Relaxed structures: Ba2Ga3Al4Ge

One point defect at a time was put into Ba2Ga3Al4Ge: Ga-on-Al antisite (site 3 of 3); Ga vacancy (4-fold site); Ga interstitial. The perfect cell has 40 atoms. Its lattice was held, and the atoms relaxed.

A neutral Ga-on-Al antisite (site 3 of 3) in Ba2Ga3Al4Ge (P-4m2), 40-atom cell, relaxed in r2SCAN:
40
Lattice="0 9.1645 0 -9.1645 0 0 4.5823 4.5823 10.8325" pbc="T T T"
Ge -6.879 2.291 0.003
Ge -2.285 2.291 0.003
Ga 0 4.588 0.004
Ga 0 9.159 0.004
Al -6.873 4.587 1.336
Al -2.291 4.587 1.336
Al -6.873 9.16 1.336
Al -2.291 9.16 1.336
Ba -4.582 2.291 2.664
Ba 0 2.291 2.674
Ba -4.582 6.873 2.677
Ba 0 6.873 2.684
Ga -6.872 4.583 3.995
Ga -2.293 4.583 3.995
Ga -6.872 9.164 3.995
Ga -2.293 9.164 3.995
Al -6.862 2.291 5.414
Al -2.303 2.291 5.414
Al -4.582 4.583 5.421
Al 0 4.592 5.416
Al -2.294 6.873 5.423
Al 2.294 6.873 5.423
Al -4.582 9.164 5.421
Al 0 9.155 5.416
Ga -4.582 6.873 6.844
Ga 0 6.873 6.846
Ga -4.582 11.456 6.843
Ga 0 11.456 6.81
Ba -2.284 4.575 8.168
Ba 2.284 4.575 8.168
Ba -2.284 9.172 8.168
Ba 2.284 9.172 8.168
Ga 0 11.456 9.446
Al -4.582 6.873 9.496
Al 0 6.873 9.505
Al -4.582 11.456 9.495
Ga 0 9.188 10.825
Ge -2.289 11.456 10.829
Ge 2.289 11.456 10.829
Ga 0 13.723 10.825

A neutral Ga-on-Al antisite (site 3 of 3) in Ba2Ga3Al4Ge (P-4m2), 40-atom cell, relaxed in PBEsol:
40
Lattice="0 9.0764 0 -9.0764 0 0 4.5382 4.5382 10.7281" pbc="T T T"
Ge -6.813 2.269 0.003
Ge -2.263 2.269 0.003
Ga 0 4.543 0.004
Ga 0 9.072 0.004
Al -6.806 4.542 1.337
Al -2.27 4.542 1.337
Al -6.806 9.072 1.337
Al -2.27 9.072 1.337
Ba -4.538 2.269 2.64
Ba 0 2.269 2.65
Ba -4.538 6.807 2.655
Ba 0 6.807 2.658
Ga -6.806 4.539 3.952
Ga -2.271 4.539 3.952
Ga -6.806 9.076 3.952
Ga -2.271 9.076 3.952
Al -6.797 2.269 5.363
Al -2.279 2.269 5.363
Al -4.538 4.538 5.368
Al 0 4.546 5.365
Al -2.27 6.807 5.37
Al 2.27 6.807 5.37
Al -4.538 9.077 5.368
Al 0 9.069 5.365
Ga -4.538 6.807 6.781
Ga 0 6.807 6.786
Ga -4.538 11.345 6.782
Ga 0 11.345 6.755
Ba -2.263 4.532 8.086
Ba 2.263 4.532 8.086
Ba -2.263 9.082 8.086
Ba 2.263 9.082 8.086
Ga 0 11.345 9.344
Al -4.538 6.807 9.39
Al 0 6.807 9.401
Al -4.538 11.345 9.392
Ga 0 9.101 10.718
Ge -2.262 11.345 10.722
Ge 2.262 11.345 10.722
Ga 0 13.589 10.718

A neutral Ga vacancy (4-fold site) in Ba2Ga3Al4Ge (P-4m2), 40-atom cell, relaxed in r2SCAN:
{"group": "I-4m2", "cell": {"a": 9.165, "c": 21.665}, "sites": [["Al", "2c", 0, 0.5, 0.25], ["Al", "2d", 0, 0.5, 0.75], ["Al", "4e", 0, 0, 0.2498], ["Al", "8h", 0.2494, 0.2506, 0.25], ["Al", "8i", 0, 0.2506, 0.4394], ["Al", "8i", 0, 0.2546, 0.9395], ["Ba", "8i", 0, 0.2473, 0.6228], ["Ba", "8i", 0, 0.252, 0.1223], ["Ga", "2b", 0, 0, 0.5], ["Ga", "4f", 0, 0.5, 0.0002], ["Ga", "8i", 0, 0.2494, 0.8163], ["Ga", "8i", 0, 0.25, 0.3161], ["Ge", "8g", 0.2444, 0.2444, 0]]}

A neutral Ga vacancy (4-fold site) in Ba2Ga3Al4Ge (P-4m2), 40-atom cell, relaxed in PBEsol:
{"group": "I-4m2", "cell": {"a": 9.076, "c": 21.456}, "sites": [["Al", "2c", 0, 0.5, 0.25], ["Al", "2d", 0, 0.5, 0.75], ["Al", "4e", 0, 0, 0.2497], ["Al", "8h", 0.2499, 0.2501, 0.25], ["Al", "8i", 0, 0.2481, 0.9398], ["Al", "8i", 0, 0.2507, 0.4383], ["Ba", "8i", 0, 0.2487, 0.6229], ["Ba", "8i", 0, 0.2528, 0.1226], ["Ga", "2b", 0, 0, 0.5], ["Ga", "4f", 0, 0.5, 0.5006], ["Ga", "8i", 0, 0.2492, 0.8169], ["Ga", "8i", 0, 0.2496, 0.3161], ["Ge", "8g", 0.2466, 0.2466, 0]]}

A neutral Ga interstitial in Ba2Ga3Al4Ge (P-4m2), 40-atom cell, relaxed in r2SCAN:
41
Lattice="0 9.1645 0 -9.1645 0 0 4.5823 4.5823 10.8325" pbc="T T T"
Ga -4.577 0.004 0.001
Ga -4.577 4.579 0.001
Ge -6.875 6.873 0.137
Al -2.297 4.632 1.28
Al -2.297 9.115 1.28
Al -6.877 4.537 1.378
Al -6.877 9.21 1.378
Ba -0.121 2.291 2.41
Ba -4.484 2.291 2.455
Ba -4.609 6.873 2.715
Ba 0.01 6.873 2.686
Ga -2.288 4.601 3.912
Ga -2.288 9.146 3.912
Ga -6.885 4.495 4.075
Ga -6.885 9.251 4.075
Ga -5.709 2.291 5.312
Al -2.239 2.291 5.347
Al 1.142 2.291 5.276
Al -4.372 4.531 5.437
Al -0.201 4.558 5.442
Al -2.295 6.873 5.4
Al 2.278 6.873 5.425
Al -4.372 9.216 5.437
Al -0.201 9.188 5.442
Ga -4.59 6.873 6.808
Ga -0.012 6.873 6.822
Ga -4.167 11.456 7.097
Ga -0.356 11.456 7.126
Ba 2.295 4.476 8.03
Ba 2.295 9.271 8.03
Ba -2.292 4.658 8.291
Ba -2.292 9.089 8.291
Al -4.631 6.873 9.461
Al 0.036 6.873 9.464
Al -4.512 11.456 9.613
Al -0.067 11.456 9.63
Ga 4.57 4.58 10.825
Ge -2.293 6.873 10.822
Ge 2.28 6.873 10.757
Ga 4.57 9.166 10.825
Ge 2.294 11.456 10.792

A neutral Ga interstitial in Ba2Ga3Al4Ge (P-4m2), 40-atom cell, relaxed in PBEsol:
41
Lattice="0 9.0764 0 -9.0764 0 0 4.5382 4.5382 10.7281" pbc="T T T"
Ga -4.542 0.006 0.001
Ga -4.542 4.532 0.001
Ge -6.809 6.807 0.142
Al -2.274 4.585 1.276
Al -2.274 9.029 1.276
Al -6.811 4.492 1.395
Al -6.811 9.122 1.395
Ba -4.438 2.269 2.418
Ba -0.12 2.269 2.396
Ba -4.562 6.807 2.683
Ba 0.006 6.807 2.656
Ga -2.267 4.559 3.861
Ga -2.267 9.055 3.861
Ga -6.814 4.454 4.043
Ga -6.814 9.16 4.043
Ga -5.623 2.269 5.229
Al 1.132 2.269 5.225
Al -2.241 2.269 5.259
Al -2.274 6.807 5.346
Al -4.334 4.516 5.392
Al -0.195 4.537 5.394
Al 2.257 6.807 5.369
Al -4.334 9.098 5.392
Al -0.195 9.077 5.394
Ga -4.547 6.807 6.753
Ga -0.009 6.807 6.767
Ga -4.116 11.345 7.045
Ga -0.381 11.345 7.056
Ba 2.273 4.431 7.948
Ba 2.273 9.184 7.948
Ba -2.27 4.614 8.209
Ba -2.27 9 8.209
Al -4.58 6.807 9.355
Al 0.032 6.807 9.363
Al -4.475 11.345 9.522
Al -0.068 11.345 9.527
Ga 4.534 4.545 10.724
Ge -2.275 6.807 10.72
Ge 2.265 6.807 10.656
Ga 4.534 9.07 10.724
Ge 2.266 11.345 10.682
